Relaxed structures: Sr3Mg2

One point defect at a time was put into Sr3Mg2: Sr vacancy (site 1 of 4); Sr vacancy (site 3 of 4); Sr vacancy (site 4 of 4). The perfect cell has 40 atoms. Its lattice was held, and the atoms relaxed.

Sr3Mg2 (P4/mmm), relaxed in PBEsol:
{"group": "P4/mmm", "cell": {"a": 4.168, "c": 22.281}, "sites": [["Mg", "2h", 0.5, 0.5, 0.0903], ["Mg", "2h", 0.5, 0.5, 0.2736], ["Sr", "1a", 0, 0, 0], ["Sr", "1d", 0.5, 0.5, 0.5], ["Sr", "2g", 0, 0, 0.1821], ["Sr", "2g", 0, 0, 0.3646]]}

A neutral Sr vacancy (site 1 of 4) in Sr3Mg2 (P4/mmm), 40-atom cell, relaxed in r2SCAN:
{"group": "I4/mmm", "cell": {"a": 8.474, "c": 45.692}, "sites": [["Mg", "16m", 0.2003, 0.2003, 0.038], ["Mg", "16m", 0.2414, 0.2414, 0.364], ["Sr", "2b", 0, 0, 0.5], ["Sr", "4c", 0, 0.5, 0], ["Sr", "4e", 0, 0, 0.0953], ["Sr", "4e", 0, 0, 0.1812], ["Sr", "4e", 0, 0, 0.3185], ["Sr", "4e", 0, 0, 0.4144], ["Sr", "8f", 0.25, 0.25, 0.25], ["Sr", "8g", 0, 0.5, 0.0879], ["Sr", "8g", 0, 0.5, 0.1805]]}

A neutral Sr vacancy (site 1 of 4) in Sr3Mg2 (P4/mmm), 40-atom cell, relaxed in PBEsol:
{"group": "I4/mmm", "cell": {"a": 8.336, "c": 44.561}, "sites": [["Mg", "16m", 0.2081, 0.2081, 0.0391], ["Mg", "16m", 0.2423, 0.2423, 0.3635], ["Sr", "2b", 0, 0, 0.5], ["Sr", "4c", 0, 0.5, 0], ["Sr", "4e", 0, 0, 0.0953], ["Sr", "4e", 0, 0, 0.1823], ["Sr", "4e", 0, 0, 0.3175], ["Sr", "4e", 0, 0, 0.4139], ["Sr", "8f", 0.25, 0.25, 0.25], ["Sr", "8g", 0, 0.5, 0.0889], ["Sr", "8g", 0, 0.5, 0.1818]]}

A neutral Sr vacancy (site 3 of 4) in Sr3Mg2 (P4/mmm), 40-atom cell, relaxed in r2SCAN:
{"group": "I4mm", "cell": {"a": 8.474, "c": 45.692}, "sites": [["Mg", "8c", 0.2023, 0.2023, 0.0518], ["Mg", "8c", 0.2034, 0.2034, 0.1292], ["Mg", "8c", 0.2408, 0.2408, 0.4552], ["Mg", "8c", 0.2477, 0.2477, 0.3643], ["Sr", "2a", 0, 0, 0.1857], ["Sr", "2a", 0, 0, 0.3179], ["Sr", "2a", 0, 0, 0.4094], ["Sr", "2a", 0, 0, 0.5049], ["Sr", "2a", 0, 0, 0.5903], ["Sr", "2a", 0, 0, 0.6751], ["Sr", "2a", 0, 0, 0.8198], ["Sr", "2a", 0, 0, 0.9096], ["Sr", "2a", 0, 0, 0.9952], ["Sr", "4b", 0, 0.5, 0.0024], ["Sr", "4b", 0, 0.5, 0.0906], ["Sr", "4b", 0, 0.5, 0.1781], ["Sr", "4b", 0, 0.5, 0.319], ["Sr", "4b", 0, 0.5, 0.4101], ["Sr", "8c", 0.2462, 0.2462, 0.7495]]}

A neutral Sr vacancy (site 3 of 4) in Sr3Mg2 (P4/mmm), 40-atom cell, relaxed in PBEsol:
{"group": "I4mm", "cell": {"a": 8.336, "c": 44.561}, "sites": [["Mg", "8c", 0.2102, 0.2102, 0.1312], ["Mg", "8c", 0.2105, 0.2105, 0.051], ["Mg", "8c", 0.2422, 0.2422, 0.4552], ["Mg", "8c", 0.2477, 0.2477, 0.3634], ["Sr", "2a", 0, 0, 0.1867], ["Sr", "2a", 0, 0, 0.3166], ["Sr", "2a", 0, 0, 0.4089], ["Sr", "2a", 0, 0, 0.505], ["Sr", "2a", 0, 0, 0.591], ["Sr", "2a", 0, 0, 0.6766], ["Sr", "2a", 0, 0, 0.8183], ["Sr", "2a", 0, 0, 0.909], ["Sr", "2a", 0, 0, 0.9958], ["Sr", "4b", 0, 0.5, 0.0021], ["Sr", "4b", 0, 0.5, 0.0912], ["Sr", "4b", 0, 0.5, 0.1798], ["Sr", "4b", 0, 0.5, 0.3175], ["Sr", "4b", 0, 0.5, 0.4093], ["Sr", "8c", 0.2463, 0.2463, 0.7494]]}

A neutral Sr vacancy (site 4 of 4) in Sr3Mg2 (P4/mmm), 40-atom cell, relaxed in r2SCAN:
{"group": "I4mm", "cell": {"a": 8.474, "c": 45.692}, "sites": [["Mg", "8c", 0.2115, 0.2115, 0.1412], ["Mg", "8c", 0.2417, 0.2417, 0.545], ["Mg", "8c", 0.2491, 0.2491, 0.8627], ["Mg", "8c", 0.2499, 0.2499, 0.4545], ["Sr", "2a", 0, 0, 0.0862], ["Sr", "2a", 0, 0, 0.3175], ["Sr", "2a", 0, 0, 0.4084], ["Sr", "2a", 0, 0, 0.4992], ["Sr", "2a", 0, 0, 0.5946], ["Sr", "2a", 0, 0, 0.6798], ["Sr", "2a", 0, 0, 0.8171], ["Sr", "2a", 0, 0, 0.9088], ["Sr", "2a", 0, 0, 0.9996], ["Sr", "4b", 0, 0.5, 0.0927], ["Sr", "4b", 0, 0.5, 0.1825], ["Sr", "4b", 0, 0.5, 0.3167], ["Sr", "4b", 0, 0.5, 0.4085], ["Sr", "4b", 0, 0.5, 0.5], ["Sr", "8c", 0.2492, 0.2492, 0.2479]]}

A neutral Sr vacancy (site 4 of 4) in Sr3Mg2 (P4/mmm), 40-atom cell, relaxed in PBEsol:
{"group": "I4mm", "cell": {"a": 8.336, "c": 44.561}, "sites": [["Mg", "8c", 0.214, 0.214, 0.1425], ["Mg", "8c", 0.2428, 0.2428, 0.5455], ["Mg", "8c", 0.2488, 0.2488, 0.8617], ["Mg", "8c", 0.2498, 0.2498, 0.4543], ["Sr", "2a", 0, 0, 0.0875], ["Sr", "2a", 0, 0, 0.3163], ["Sr", "2a", 0, 0, 0.4077], ["Sr", "2a", 0, 0, 0.4994], ["Sr", "2a", 0, 0, 0.5955], ["Sr", "2a", 0, 0, 0.6814], ["Sr", "2a", 0, 0, 0.8153], ["Sr", "2a", 0, 0, 0.9081], ["Sr", "2a", 0, 0, 0.9998], ["Sr", "4b", 0, 0.5, 0], ["Sr", "4b", 0, 0.5, 0.0935], ["Sr", "4b", 0, 0.5, 0.1838], ["Sr", "4b", 0, 0.5, 0.3152], ["Sr", "4b", 0, 0.5, 0.4078], ["Sr", "8c", 0.2482, 0.2482, 0.2474]]}
